Relaxed structures: TiMo3Ge8

A uniaxial stress strained TiMo3Ge8 along [100]. Positive strain is tensile. Indices refer to the conventional cell of the ordered crystal (Pm). The atoms and the rest of the lattice relaxed, so that the only stress is the imposed one.

TiMo3Ge8 (Pm), relaxed in PBEsol (GPAW):
{"group": "Pm", "cell": {"a": 6.371, "b": 3.415, "c": 8.646, "beta": 90.05}, "sites": [["Ge", "1a", 0.3624, 0, 0.543], ["Ge", "1a", 0.4362, 0, 0.1342], ["Ge", "1a", 0.8659, 0, 0.9579], ["Ge", "1a", 0.9364, 0, 0.3679], ["Ge", "1b", 0.0619, 0.5, 0.6304], ["Ge", "1b", 0.134, 0.5, 0.046], ["Ge", "1b", 0.5714, 0.5, 0.8663], ["Ge", "1b", 0.633, 0.5, 0.4569], ["Mo", "1a", 0.7492, 0, 0.6695], ["Mo", "1b", 0.2496, 0.5, 0.3284], ["Mo", "1b", 0.7503, 0.5, 0.1721], ["Ti", "1a", 0.2498, 0, 0.8274]]}

TiMo3Ge8 (Pm), -1% uniaxial strain along [100], relaxed in PBEsol (GPAW):
{"group": "Pm", "cell": {"a": 6.307, "b": 3.428, "c": 8.659, "beta": 90.06}, "sites": [["Ge", "1a", 0.3616, 0, 0.5424], ["Ge", "1a", 0.4354, 0, 0.1345], ["Ge", "1a", 0.8655, 0, 0.9584], ["Ge", "1a", 0.9356, 0, 0.3679], ["Ge", "1b", 0.063, 0.5, 0.6311], ["Ge", "1b", 0.1351, 0.5, 0.0452], ["Ge", "1b", 0.5717, 0.5, 0.8659], ["Ge", "1b", 0.6334, 0.5, 0.4574], ["Mo", "1a", 0.749, 0, 0.67], ["Mo", "1b", 0.2496, 0.5, 0.3278], ["Mo", "1b", 0.7504, 0.5, 0.1726], ["Ti", "1a", 0.2496, 0, 0.8269]]}

TiMo3Ge8 (Pm), -2% uniaxial strain along [100], relaxed in PBEsol (GPAW):
{"group": "Pm", "cell": {"a": 6.243, "b": 3.441, "c": 8.673, "beta": 90.05}, "sites": [["Ge", "1a", 0.3606, 0, 0.5418], ["Ge", "1a", 0.4348, 0, 0.1346], ["Ge", "1a", 0.8652, 0, 0.9589], ["Ge", "1a", 0.9349, 0, 0.3679], ["Ge", "1b", 0.064, 0.5, 0.6318], ["Ge", "1b", 0.1361, 0.5, 0.0443], ["Ge", "1b", 0.572, 0.5, 0.8656], ["Ge", "1b", 0.6338, 0.5, 0.4579], ["Mo", "1a", 0.7488, 0, 0.6705], ["Mo", "1b", 0.2497, 0.5, 0.3272], ["Mo", "1b", 0.7505, 0.5, 0.1732], ["Ti", "1a", 0.2496, 0, 0.8263]]}

TiMo3Ge8 (Pm), -3% uniaxial strain along [100], relaxed in PBEsol (GPAW):
{"group": "Pm", "cell": {"a": 6.179, "b": 3.454, "c": 8.688, "beta": 90.05}, "sites": [["Ge", "1a", 0.3596, 0, 0.5411], ["Ge", "1a", 0.4342, 0, 0.1348], ["Ge", "1a", 0.8647, 0, 0.9594], ["Ge", "1a", 0.9342, 0, 0.3679], ["Ge", "1b", 0.065, 0.5, 0.6325], ["Ge", "1b", 0.1372, 0.5, 0.0435], ["Ge", "1b", 0.5722, 0.5, 0.8653], ["Ge", "1b", 0.6342, 0.5, 0.4584], ["Mo", "1a", 0.7486, 0, 0.671], ["Mo", "1b", 0.2498, 0.5, 0.3265], ["Mo", "1b", 0.7506, 0.5, 0.1738], ["Ti", "1a", 0.2496, 0, 0.8258]]}

TiMo3Ge8 (Pm), -3% uniaxial strain along [100], other dimensions held, relaxed in PBEsol (GPAW):
{"group": "Pm", "cell": {"a": 6.179, "b": 3.415, "c": 8.646, "beta": 90.05}, "sites": [["Ge", "1a", 0.3599, 0, 0.5418], ["Ge", "1a", 0.4345, 0, 0.1337], ["Ge", "1a", 0.8651, 0, 0.9588], ["Ge", "1a", 0.9348, 0, 0.3683], ["Ge", "1b", 0.0645, 0.5, 0.6322], ["Ge", "1b", 0.1369, 0.5, 0.0438], ["Ge", "1b", 0.5714, 0.5, 0.8663], ["Ge", "1b", 0.6341, 0.5, 0.4579], ["Mo", "1a", 0.7484, 0, 0.6711], ["Mo", "1b", 0.2501, 0.5, 0.3266], ["Mo", "1b", 0.7508, 0.5, 0.1736], ["Ti", "1a", 0.2495, 0, 0.8259]]}
